Computed properties of GaScInN3 (I4mm)

This crystal was built from YScInN3 (I4mm; itself made from ScN by substitution) by replacing Y by Ga.

How was it computed?
VASP relaxed the cell in r2SCAN, with PBE PAW potentials (N, Sc_sv, Ga_d, In_d), a 520 eV cutoff, Gaussian smearing of 0.1 eV. A copy was also relaxed with PBEsol (Quantum ESPRESSO) and the machine-learned potential PET-MAD-S 1.6.

Computing times, on virtual CPUs of a shared server
Method | k-points | One run
r2SCAN (VASP) | 10×10×10 | not given
PBEsol (Quantum ESPRESSO) | 10×10×10 | 1.8 min on 6 CPUs
PET-MAD-S 1.6 | n/a | under 1 s on 1 CPU
One run is the wall time to compute the 6-atom cell from scratch, at fixed geometry with those k-points, plus any analysis of its bands, orbitals and charges, which differs between methods.

A machine-learned potential finds that this structure, once disturbed, distorts and gains at least 10 meV per atom.

Where are the atoms?
The crystal is tetragonal (I4mm). Its primitive cell in extended XYZ format, in Å:
6
Lattice="0 -3.2001 0 -3.2001 0 0 1.6001 -1.6001 -6.6426" pbc="T T T"
N 0 -3.2 -2.309
N -1.6 -1.6 -4.405
N 0 -3.2 -6.529
Sc -1.6 -1.6 -2.302
Ga 0 -3.2 -4.416
In -1.6 -1.6 -6.61

Sc has 6 N at 2.10 to 2.42 Å; In has 6 N at 2.21 to 2.34 Å; Ga has 6 N at 2.11 to 2.26 Å.

What does the calculation predict?
Band gap (eV): r2SCAN gives 1.30, PBEsol gives 0.85
Formation energy (eV/atom): r2SCAN gives −0.714, PBEsol gives −0.645, PET-MAD-S 1.6 gives −0.725
Volume per atom (Å³): r2SCAN gives 11.34, PBEsol gives 11.19, PET-MAD-S 1.6 gives 11.19

In r2SCAN the gap is indirect; the valence edge is mainly N p; the conduction edge is mainly Sc d.

What is known of its stability?
At 0 K, PET-MAD-S 1.6 finds it unstable, with imaginary vibration at the zone centre (down to 125i cm⁻¹).